Monoclinic Ag3Zn3Ga2 from first principles

The starting structure is a calculated one from the Alexandria database (agm005573261).

We optimised the atoms and lattice with plane-wave r2SCAN in our DFT code, keeping the symmetry. For comparison we relaxed it with PBEsol (our DFT code) and the machine-learned potential PET-OMAD-S.

Computing times, on virtual CPUs of a shared AMD EPYC server
Method | k-points | One run
r2SCAN (our DFT code) | 11×9×11 | 2.4 min on 2 CPUs
r2SCAN (VASP) | 11×9×11 | not given
PBEsol (our DFT code) | 11×9×11 | 2.6 min on 1 CPU
r2SCAN+SOC (our DFT code) | 11×9×11 | 97 s on 6 CPUs
HSE06 (our DFT code) | 10×9×10 | 58 s on 16 CPUs
HISS (our DFT code) | 10×9×10 | 74 s on 16 CPUs
PET-OMAD-S | n/a | under 1 s on 1 CPU
One run is the wall time to compute the 8-atom cell from scratch, at fixed geometry with those k-points, plus any analysis of its bands, orbitals and charges, which differs between methods.

The density of states is a broadened average over interpolated bands, and can be 20% or more from the value at the Fermi level itself.

The crystal is monoclinic (C2/m). Its primitive cell in POSCAR format:
Ag3Zn3Ga2
1.0
0 3.459 0
-0.2348 0 4.3219
8.6811 -1.7295 0.0445
Zn Ga Ag
3 2 3
Direct
0.5 0.5 0
0.3796 0.9648 0.7592
0.6204 0.0352 0.2408
0.2529 0.2501 0.5057
0.7471 0.7499 0.4943
0 0 0
0.1196 0.5263 0.2391
0.8804 0.4737 0.7609

At 0 K, PET-OMAD-S finds a vibration that is very soft or unstable. In r2SCAN it is unstable against its elements.

Formation energy (eV/atom): r2SCAN gives 0.023, PBEsol gives −0.025, PET-OMAD-S gives −0.034
Volume per atom (Å³): r2SCAN gives 16.23, PBEsol gives 15.80, PET-OMAD-S gives 15.81
Bulk modulus (GPa): PBEsol gives 91, PET-OMAD-S gives 86
Density of states at E_F (states/eV per atom): r2SCAN gives 0.26, PBEsol gives 0.27
Highest phonon at Γ (cm⁻¹): PBEsol gives 218, PET-OMAD-S gives 203

It has no band gap in r2SCAN. It has none in HSE06 or HISS either.